Relaxed structures: CsRh2As2

Films of CsRh2As2 were cut with (100) or (101) faces. Each has the bulk's composition, and bare surfaces. The in-plane lattice was held at the bulk's, and all atoms relaxed.

The (100) surface of CsRh2As2 (I4/mmm), 8.0 Å film, relaxed in r2SCAN (VASP):
20
Lattice="14.894 0 0 0 4.0178 0 0 0 18.9915" pbc="T T F"
As 3.083 2.009 6.223
Cs 7.447 2.009 6.215
As 11.811 2.009 6.223
Rh 4.177 0 6.662
Rh 10.717 0 6.662
Cs 0 0 7.606
Rh 3.914 2.009 8.534
Rh 10.98 2.009 8.534
As 5.262 0 8.789
As 9.632 0 8.789
As 2.185 2.009 10.202
As 12.709 2.009 10.202
Rh 3.533 0 10.457
Rh 11.361 0 10.457
Cs 7.447 2.009 11.385
Rh 3.27 2.009 12.329
Rh 11.624 2.009 12.329
Cs 0 0 12.777
As 4.364 0 12.769
As 10.53 0 12.769

The (100) surface of CsRh2As2 (I4/mmm), 8.0 Å film, relaxed in PBEsol (GPAW):
20
Lattice="14.5816 0 0 0 3.9942 0 0 0 18.9915" pbc="T T F"
As 2.997 1.997 6.242
Cs 7.291 1.997 6.194
As 11.584 1.997 6.242
Rh 4.123 0 6.669
Rh 10.459 0 6.669
Cs 0 0 7.645
Rh 3.84 1.997 8.541
Rh 10.741 1.997 8.541
As 5.206 0 8.803
As 9.375 0 8.803
As 2.084 1.997 10.188
As 12.497 1.997 10.188
Rh 3.45 0 10.45
Rh 11.131 0 10.45
Cs 7.291 1.997 11.347
Rh 3.168 1.997 12.323
Rh 11.414 1.997 12.323
As 4.294 0 12.75
As 10.288 0 12.75
Cs 0 0 12.798
